Computed properties of MoRuCoPtSi8 (P2/m)

MoRuCoPtSi8 was built from Ru2CoNiSi8 (P2/m; itself made from CoSi2 by substitution) by replacing Ni by Pt, then replacing 50% of the Ru by Mo in an ordered pattern.

Quantum ESPRESSO relaxed the cell in LDA, with GBRV 1.5 ultrasoft LDA pseudopotentials, cutoffs of 45 Ry for the orbitals and 360 Ry for the density, and Gaussian smearing of 0.1 eV. A copy was also relaxed with PBE (VASP).

Computing times, on virtual CPUs of a shared server
Method | k-points | One run
LDA (Quantum ESPRESSO) | 5×9×5 | 2.6 min on 8 CPUs
PBE (VASP) | 5×9×5 | not given
r2SCAN (VASP) | 5×9×5 | not given
One run is the wall time to compute the 12-atom cell from scratch, at fixed geometry with those k-points, plus any analysis of its bands, orbitals and charges, which differs between methods.

A machine-learned potential finds that this structure, once disturbed, distorts and gains at least 64 meV per atom. The density of states is a broadened average over interpolated bands, and can be 20% or more from the value at the Fermi level itself. The properties listed below are for a state with no moment on Co.

The crystal is monoclinic, P2/m (No. 10), with a = 7.278 Å, b = 3.579 Å, c = 7.403 Å, β = 116.3°. Its sites are Si 2n (0.351, 1/2, 0.634), 2n (0.128, 1/2, 0.844), 2m (0.109, 0, 0.380), 2m (0.373, 0, 0.128); Co 1f (0, 1/2, 1/2); Pt 1g (1/2, 0, 1/2); Mo 1a (0, 0, 0); Ru 1e (1/2, 1/2, 0).

Property | LDA | PBE
Formation energy (eV/atom) | −0.329 | −0.249
Volume per atom (Å³) | 14.40 | 15.07
Density of states within 0.4 eV of E_F (states/eV per atom) | 0.40 | 0.43

It has no band gap in LDA. The machine-learned potential SevenNet-l3i5 has no result, as it relaxes the crystal to another structure.